Relaxed structures: ScPtCu

Films of ScPtCu were cut with (100) or (110) faces. Each has the bulk's composition, and bare surfaces. The in-plane lattice was held at the bulk's, and all atoms relaxed.

ScPtCu (I4mm), relaxed in PBEsol (VASP):
{"group": "I4mm", "cell": {"a": 3.356, "c": 8.307}, "sites": [["Cu", "2a", 0, 0, 0.3261], ["Pt", "2a", 0, 0, 0.6623], ["Sc", "2a", 0, 0, 0.9997]]}

The (100) surface of ScPtCu (I4mm), 8.4 Å film, relaxed in r2SCAN (VASP):
15
Lattice="8.3541 0 0 0 3.3896 0 0 0 19.7134" pbc="T T F"
Pt 1.422 1.695 6.64
Sc 4.048 1.695 6.561
Cu 6.975 1.695 6.588
Pt 5.482 0 7.965
Sc 0.02 0 8.203
Cu 2.73 0 8.234
Pt 1.317 1.695 9.857
Sc 4.231 1.695 9.857
Cu 6.9 1.695 9.857
Sc 0.02 0 11.511
Cu 2.73 0 11.479
Pt 5.482 0 11.748
Pt 1.422 1.695 13.074
Cu 6.975 1.695 13.126
Sc 4.048 1.695 13.153

The (100) surface of ScPtCu (I4mm), 8.4 Å film, relaxed in PBEsol (VASP):
15
Lattice="8.307 0 0 0 3.3563 0 0 0 19.7134" pbc="T T F"
Sc 4.03 1.678 6.578
Cu 6.945 1.678 6.607
Pt 1.412 1.678 6.667
Pt 5.452 0 8.003
Sc 0.013 0 8.214
Cu 2.718 0 8.235
Pt 1.315 1.678 9.857
Sc 4.192 1.678 9.857
Cu 6.852 1.678 9.857
Sc 0.013 0 11.5
Cu 2.718 0 11.478
Pt 5.452 0 11.71
Pt 1.412 1.678 13.046
Sc 4.03 1.678 13.135
Cu 6.945 1.678 13.106

The (110) surface of ScPtCu (I4mm), 9.5 Å film, relaxed in r2SCAN (VASP):
12
Lattice="4.8158 -0.0102 0 -2.3769 4.1628 0 0 0 20.1206" pbc="T T F"
Sc 3.622 2.068 6.397
Cu 1.213 0.692 6.572
Pt 1.259 3.479 6.636
Pt 2.503 1.429 8.805
Sc 0.016 0.009 8.904
Cu 0.065 2.797 8.855
Sc -1.172 2.091 11.217
Cu 1.253 0.716 11.265
Pt 1.314 3.51 11.315
Pt 2.448 1.397 13.484
Cu 0.024 2.774 13.549
Sc 2.434 4.15 13.724

The (110) surface of ScPtCu (I4mm), 9.5 Å film, relaxed in PBEsol (VASP):
12
Lattice="4.7837 -0.0015 0 -2.3535 4.1219 0 0 0 20.1206" pbc="T T F"
Sc 3.601 2.056 6.419
Cu 1.205 0.688 6.592
Pt 1.248 3.445 6.682
Pt 2.488 1.42 8.816
Sc 0.025 0.014 8.911
Cu 0.072 2.774 8.884
Cu 1.249 0.713 11.237
Sc -1.152 2.075 11.21
Pt 1.311 3.481 11.305
Pt 2.425 1.384 13.439
Cu 0.028 2.749 13.529
Sc 2.424 4.117 13.702
